Relaxed structures: MgZnGa2Al2O8

Biaxial strain was applied to MgZnGa2Al2O8 in the (001) plane. Positive strain is tensile. Indices refer to the conventional cell of the ordered crystal (Imm2). The atoms and the rest of the lattice relaxed, so that the only stress is the imposed one.

MgZnGa2Al2O8 (Imm2), relaxed in r2SCAN+D4 (VASP):
{"group": "Imm2", "cell": {"a": 5.748, "b": 5.828, "c": 8.209}, "sites": [["Al", "4c", 0.2486, 0.5, 0.7493], ["Ga", "4d", 0, 0.2509, 0.5005], ["Mg", "2a", 0, 0, 0.8741], ["O", "4c", 0.2304, 0, 0.482], ["O", "4c", 0.2315, 0.5, 0.5174], ["O", "4d", 0, 0.219, 0.2582], ["O", "4d", 0, 0.2799, 0.7422], ["Zn", "2b", 0, 0.5, 0.1265]]}

MgZnGa2Al2O8 (Imm2), -0.5% biaxial strain in the (001) plane, relaxed in HSE06 (VASP):
{"group": "Imm2", "cell": {"a": 5.738, "b": 5.818, "c": 8.281}, "sites": [["Al", "4c", 0.2488, 0.5, 0.7493], ["Ga", "4d", 0, 0.2508, 0.5006], ["Mg", "2a", 0, 0, 0.8746], ["O", "4c", 0.2302, 0, 0.481], ["O", "4c", 0.2313, 0.5, 0.5183], ["O", "4d", 0, 0.2196, 0.2594], ["O", "4d", 0, 0.2792, 0.7411], ["Zn", "2b", 0, 0.5, 0.126]]}

MgZnGa2Al2O8 (Imm2), -0.5% biaxial strain in the (001) plane, relaxed in PBEsol (VASP):
{"group": "Imm2", "cell": {"a": 5.75, "b": 5.821, "c": 8.297}, "sites": [["Al", "4c", 0.2484, 0.5, 0.7508], ["Ga", "4d", 0, 0.251, 0.9993], ["Mg", "2a", 0, 0, 0.6259], ["O", "4c", 0.2314, 0, 0.0186], ["O", "4c", 0.232, 0.5, 0.9818], ["O", "4d", 0, 0.2203, 0.241], ["O", "4d", 0, 0.279, 0.7587], ["Zn", "2b", 0, 0.5, 0.3736]]}

MgZnGa2Al2O8 (Imm2), -0.5% biaxial strain in the (001) plane, relaxed in r2SCAN (VASP):
{"group": "Imm2", "cell": {"a": 5.738, "b": 5.816, "c": 8.277}, "sites": [["Al", "4c", 0.2486, 0.5, 0.7493], ["Ga", "4d", 0, 0.2509, 0.5006], ["Mg", "2a", 0, 0, 0.8743], ["O", "4c", 0.2311, 0, 0.4811], ["O", "4c", 0.2322, 0.5, 0.5183], ["O", "4d", 0, 0.2197, 0.2591], ["O", "4d", 0, 0.2792, 0.7414], ["Zn", "2b", 0, 0.5, 0.1263]]}

MgZnGa2Al2O8 (Imm2), -1% biaxial strain in the (001) plane, relaxed in HSE06 (VASP):
{"group": "Imm2", "cell": {"a": 5.71, "b": 5.789, "c": 8.328}, "sites": [["Al", "4c", 0.2488, 0.5, 0.7507], ["Ga", "4d", 0, 0.2508, 0.9994], ["Mg", "2a", 0, 0, 0.6255], ["O", "4c", 0.2312, 0, 0.0198], ["O", "4c", 0.2323, 0.5, 0.981], ["O", "4d", 0, 0.2204, 0.2399], ["O", "4d", 0, 0.2784, 0.7596], ["Zn", "2b", 0, 0.5, 0.374]]}

MgZnGa2Al2O8 (Imm2), -1% biaxial strain in the (001) plane, relaxed in PBEsol (VASP):
{"group": "Imm2", "cell": {"a": 5.721, "b": 5.792, "c": 8.346}, "sites": [["Al", "4c", 0.2485, 0.5, 0.7509], ["Ga", "4d", 0, 0.2509, 0.9992], ["Mg", "2a", 0, 0, 0.6259], ["O", "4c", 0.2325, 0, 0.0194], ["O", "4c", 0.2331, 0.5, 0.981], ["O", "4d", 0, 0.2212, 0.2403], ["O", "4d", 0, 0.2781, 0.7595], ["Zn", "2b", 0, 0.5, 0.3736]]}

MgZnGa2Al2O8 (Imm2), -1% biaxial strain in the (001) plane, relaxed in r2SCAN (VASP):
{"group": "Imm2", "cell": {"a": 5.709, "b": 5.787, "c": 8.323}, "sites": [["Al", "4c", 0.2487, 0.5, 0.7508], ["Ga", "4d", 0, 0.2508, 0.9994], ["Mg", "2a", 0, 0, 0.6258], ["O", "4c", 0.2322, 0, 0.0197], ["O", "4c", 0.2332, 0.5, 0.9809], ["O", "4d", 0, 0.2206, 0.2402], ["O", "4d", 0, 0.2783, 0.7593], ["Zn", "2b", 0, 0.5, 0.3736]]}

MgZnGa2Al2O8 (Imm2), -1.5% biaxial strain in the (001) plane, relaxed in HSE06 (VASP):
{"group": "Imm2", "cell": {"a": 5.681, "b": 5.759, "c": 8.375}, "sites": [["Al", "4c", 0.2489, 0.5, 0.7508], ["Ga", "4d", 0, 0.2507, 0.9993], ["Mg", "2a", 0, 0, 0.6255], ["O", "4c", 0.2322, 0, 0.0205], ["O", "4c", 0.2334, 0.5, 0.9802], ["O", "4d", 0, 0.2213, 0.2392], ["O", "4d", 0, 0.2775, 0.7603], ["Zn", "2b", 0, 0.5, 0.3739]]}

MgZnGa2Al2O8 (Imm2), -1.5% biaxial strain in the (001) plane, relaxed in PBEsol (VASP):
{"group": "Imm2", "cell": {"a": 5.692, "b": 5.763, "c": 8.392}, "sites": [["Al", "4c", 0.2486, 0.5, 0.751], ["Ga", "4d", 0, 0.2508, 0.9991], ["Mg", "2a", 0, 0, 0.6259], ["O", "4c", 0.2335, 0, 0.0203], ["O", "4c", 0.2342, 0.5, 0.9802], ["O", "4d", 0, 0.2222, 0.2395], ["O", "4d", 0, 0.2771, 0.7602], ["Zn", "2b", 0, 0.5, 0.3736]]}

MgZnGa2Al2O8 (Imm2), -1.5% biaxial strain in the (001) plane, relaxed in r2SCAN (VASP):
{"group": "Imm2", "cell": {"a": 5.68, "b": 5.758, "c": 8.369}, "sites": [["Al", "4c", 0.2487, 0.5, 0.7508], ["Ga", "4d", 0, 0.2508, 0.9993], ["Mg", "2a", 0, 0, 0.6258], ["O", "4c", 0.2333, 0, 0.0205], ["O", "4c", 0.2343, 0.5, 0.9801], ["O", "4d", 0, 0.2215, 0.2395], ["O", "4d", 0, 0.2774, 0.7601], ["Zn", "2b", 0, 0.5, 0.3736]]}

MgZnGa2Al2O8 (Imm2), -1.5% biaxial strain in the (001) plane, relaxed in r2SCAN+D4 (VASP):
{"group": "Imm2", "cell": {"a": 5.662, "b": 5.741, "c": 8.348}, "sites": [["Al", "4c", 0.2487, 0.5, 0.7508], ["Ga", "4d", 0, 0.2507, 0.9994], ["Mg", "2a", 0, 0, 0.6259], ["O", "4c", 0.2337, 0, 0.0206], ["O", "4c", 0.2347, 0.5, 0.9802], ["O", "4d", 0, 0.2217, 0.2394], ["O", "4d", 0, 0.277, 0.7601], ["Zn", "2b", 0, 0.5, 0.3733]]}

MgZnGa2Al2O8 (Imm2), -1.5% biaxial strain in the (001) plane, other dimensions held, relaxed in HSE06 (VASP):
{"group": "Imm2", "cell": {"a": 5.681, "b": 5.759, "c": 8.235}, "sites": [["Al", "4c", 0.2488, 0.5, 0.7507], ["Ga", "4d", 0, 0.2508, 0.9994], ["Mg", "2a", 0, 0, 0.6257], ["O", "4c", 0.2314, 0, 0.0192], ["O", "4c", 0.2327, 0.5, 0.9816], ["O", "4d", 0, 0.2204, 0.2404], ["O", "4d", 0, 0.2782, 0.759], ["Zn", "2b", 0, 0.5, 0.3736]]}

MgZnGa2Al2O8 (Imm2), -1.5% biaxial strain in the (001) plane, other dimensions held, relaxed in PBEsol (VASP):
{"group": "Imm2", "cell": {"a": 5.692, "b": 5.763, "c": 8.248}, "sites": [["Al", "4c", 0.2485, 0.5, 0.7508], ["Ga", "4d", 0, 0.2509, 0.9993], ["Mg", "2a", 0, 0, 0.6262], ["O", "4c", 0.2326, 0, 0.0188], ["O", "4c", 0.2334, 0.5, 0.9817], ["O", "4d", 0, 0.2211, 0.2409], ["O", "4d", 0, 0.278, 0.7588], ["Zn", "2b", 0, 0.5, 0.3732]]}

MgZnGa2Al2O8 (Imm2), -1.5% biaxial strain in the (001) plane, other dimensions held, relaxed in r2SCAN (VASP):
{"group": "Imm2", "cell": {"a": 5.68, "b": 5.758, "c": 8.234}, "sites": [["Al", "4c", 0.2487, 0.5, 0.7507], ["Ga", "4d", 0, 0.2509, 0.9994], ["Mg", "2a", 0, 0, 0.626], ["O", "4c", 0.2324, 0, 0.0192], ["O", "4c", 0.2335, 0.5, 0.9815], ["O", "4d", 0, 0.2206, 0.2408], ["O", "4d", 0, 0.2782, 0.7587], ["Zn", "2b", 0, 0.5, 0.3734]]}
